Relaxed structures: SrAg2InGa

One point defect at a time was put into SrAg2InGa: Sr vacancy; Ag-on-In antisite; Ga interstitial. The perfect cell has 25 atoms. Its lattice was held, and the atoms relaxed.

A neutral Sr vacancy in SrAg2InGa (Imm2), 25-atom cell, relaxed in r2SCAN:
24
Lattice="6.752 2.2951 -5.7127 6.752 2.2951 5.7127 2.2507 -6.8852 -5.7127" pbc="T T T"
Ag 6.796 -4.589 -8.779
In 9.001 -2.383 -8.635
Sr 6.751 -2.276 -5.709
Sr 11.269 -2.292 -5.722
Ga 4.528 -4.589 -4.409
Ga 4.474 -0.001 -4.409
Ga 9 -0.01 -4.429
Ga 13.507 0.01 -4.429
Ag 8.959 2.294 -3.066
Ag 4.501 -2.295 -3.042
Ag 9.027 -2.304 -3.032
In 11.253 0 -2.852
In 6.754 0.088 -2.922
In 6.798 -4.578 -2.796
Ag 2.259 -2.352 -1.285
Ag 11.279 -2.29 -1.258
Ag 6.744 -2.238 -1.285
Ag 11.228 2.29 -1.258
Ag 6.752 2.295 -1.228
Sr 4.486 -0.003 -0.009
Sr 9.003 -0.019 0.004
Ga 6.752 2.295 1.314
Ag 6.728 0.008 2.681
In 8.956 2.283 2.916

A neutral Sr vacancy in SrAg2InGa (Imm2), 25-atom cell, relaxed in PBEsol:
24
Lattice="6.6513 2.2289 -5.7657 6.6513 2.2289 5.7657 2.2171 -6.6866 -5.7657" pbc="T T T"
Ag 6.658 -4.473 -8.802
In 8.852 -2.286 -8.687
Sr 6.648 -2.218 -5.767
Sr 11.091 -2.225 -5.788
Ga 4.428 -4.47 -4.483
Ga 4.441 0.012 -4.483
Ga 8.855 0.039 -4.509
Ga 13.316 -0.039 -4.509
Ag 4.434 -2.229 -3.05
Ag 8.875 -2.214 -3.069
Ag 8.862 2.244 -3.036
In 6.68 -4.462 -2.852
In 11.086 0 -2.887
In 6.667 0.057 -2.921
Ag 2.216 -2.252 -1.275
Ag 6.652 -2.206 -1.275
Ag 11.07 -2.226 -1.243
Ag 6.651 2.229 -1.23
Ag 11.101 2.226 -1.243
Sr 4.429 -0.004 -0.022
Sr 8.872 -0.011 -0.001
Ga 6.651 2.229 1.293
Ag 6.645 -0.015 2.697
In 8.84 2.233 2.914

A neutral Ag-on-In antisite in SrAg2InGa (Imm2), 25-atom cell, relaxed in r2SCAN:
25
Lattice="6.752 2.2951 -5.7127 6.752 2.2951 5.7127 2.2507 -6.8852 -5.7127" pbc="T T T"
Ag 6.752 -4.59 -8.766
In 8.947 -2.335 -8.562
Ag 4.551 -4.594 -6.88
Ag 8.953 -4.586 -6.88
Sr 11.26 -2.288 -5.807
Sr 6.753 -2.29 -5.644
Ga 4.503 0.042 -4.498
Ga 13.502 -0.042 -4.498
Ga 9.003 0 -4.398
Ga 4.524 -4.565 -4.295
Ag 4.498 -2.237 -3.061
Ag 9.072 -2.302 -3.024
Ag 8.933 2.302 -3.024
Ag 6.752 -4.59 -2.944
In 11.281 -0.068 -2.859
In 6.724 0.068 -2.859
Ag 6.764 -2.289 -1.353
Ag 11.241 2.289 -1.353
Ag 2.251 -2.295 -1.275
Sr 9.003 0 -0.001
Sr 4.501 -0.005 0.069
Ga 6.73 2.27 1.418
Ag 6.755 -0.058 2.652
In 9.058 2.335 2.863
Sr 6.745 2.288 5.619

A neutral Ag-on-In antisite in SrAg2InGa (Imm2), 25-atom cell, relaxed in PBEsol:
25
Lattice="6.6513 2.2289 -5.7657 6.6513 2.2289 5.7657 2.2171 -6.6866 -5.7657" pbc="T T T"
Ag 6.651 -4.458 -8.809
In 8.859 -2.263 -8.653
Sr 11.09 -2.227 -5.834
Sr 6.651 -2.218 -5.744
Ga 4.43 0.024 -4.521
Ga 8.868 0 -4.492
Ga 13.307 -0.024 -4.521
Ga 4.488 -4.45 -4.414
Ga 8.815 -4.465 -4.414
Ag 4.448 -2.207 -3.056
Ag 6.651 -4.458 -2.98
Ag 8.891 -2.231 -3.029
Ag 8.846 2.231 -3.029
In 6.646 0.019 -2.885
In 11.091 -0.019 -2.885
Ag 6.657 -2.253 -1.299
Ag 2.217 -2.229 -1.281
Ag 11.08 2.253 -1.299
Ag 11.109 -2.22 -1.201
Ag 6.628 2.22 -1.201
Sr 4.434 -0.01 0.022
Sr 8.868 0 0.003
Ag 6.638 -0.022 2.71
In 8.878 2.263 2.878
Sr 6.647 2.227 5.697

A neutral Ga interstitial in SrAg2InGa (Imm2), 25-atom cell, relaxed in r2SCAN:
26
Lattice="6.752 2.2951 -5.7127 6.752 2.2951 5.7127 2.2507 -6.8852 -5.7127" pbc="T T T"
Ag 6.73 -4.613 -8.863
In 9.149 -2.242 -8.551
Sr 11.389 -2.844 -5.894
Sr 6.882 -2.31 -5.747
Sr 6.892 2.25 -5.645
Ga 9.128 -0.103 -4.476
Ga 4.619 -4.553 -4.369
Ga 4.643 -0.122 -4.352
Ga 13.749 -0.006 -4.436
Ag 9.266 2.224 -3.132
Ag 9.07 -2.365 -3.049
In 6.952 -4.671 -2.878
Ag 4.76 -2.344 -2.859
In 6.939 -0.119 -2.86
In 11.402 -0.029 -2.851
Ag 6.879 2.25 -1.486
Ga 7.024 -2.395 -1.275
Ag 2.316 -2.231 -1.332
Ag 11.251 -2.274 -1.249
Ag 11.501 2.223 -1.241
Sr 4.589 0.498 -0.191
Ag 4.717 -2.317 0.029
Sr 9.166 -0.042 0.014
Ga 6.872 2.286 1.159
Ag 6.885 0.015 2.592
In 9.047 2.333 2.816

A neutral Ga interstitial in SrAg2InGa (Imm2), 25-atom cell, relaxed in PBEsol:
26
Lattice="6.6513 2.2289 -5.7657 6.6513 2.2289 5.7657 2.2171 -6.6866 -5.7657" pbc="T T T"
Ag 6.682 -4.487 -8.911
In 9.003 -2.202 -8.631
Sr 11.228 -2.792 -5.915
Sr 6.781 -2.246 -5.786
Sr 6.791 2.18 -5.74
Ga 8.988 -0.075 -4.552
Ga 4.532 -4.394 -4.445
Ga 4.584 -0.135 -4.427
Ag 8.957 -2.276 -3.073
Ag 9.085 2.178 -3.126
In 6.817 -4.563 -2.901
Ag 4.669 -2.271 -2.865
In 6.832 -0.07 -2.899
In 11.251 -0.027 -2.934
Ag 6.772 2.189 -1.41
Ga 6.945 -2.318 -1.32
Ag 2.259 -2.18 -1.328
Ag 11.094 -2.177 -1.255
Ag 11.323 2.127 -1.24
Sr 4.496 0.509 -0.163
Ag 4.657 -2.251 -0.013
Sr 9.019 -0.03 0.001
Ga 6.914 -2.255 1.227
Ga 6.766 2.206 1.202
Ag 6.774 -0.021 2.638
In 8.937 2.272 2.857
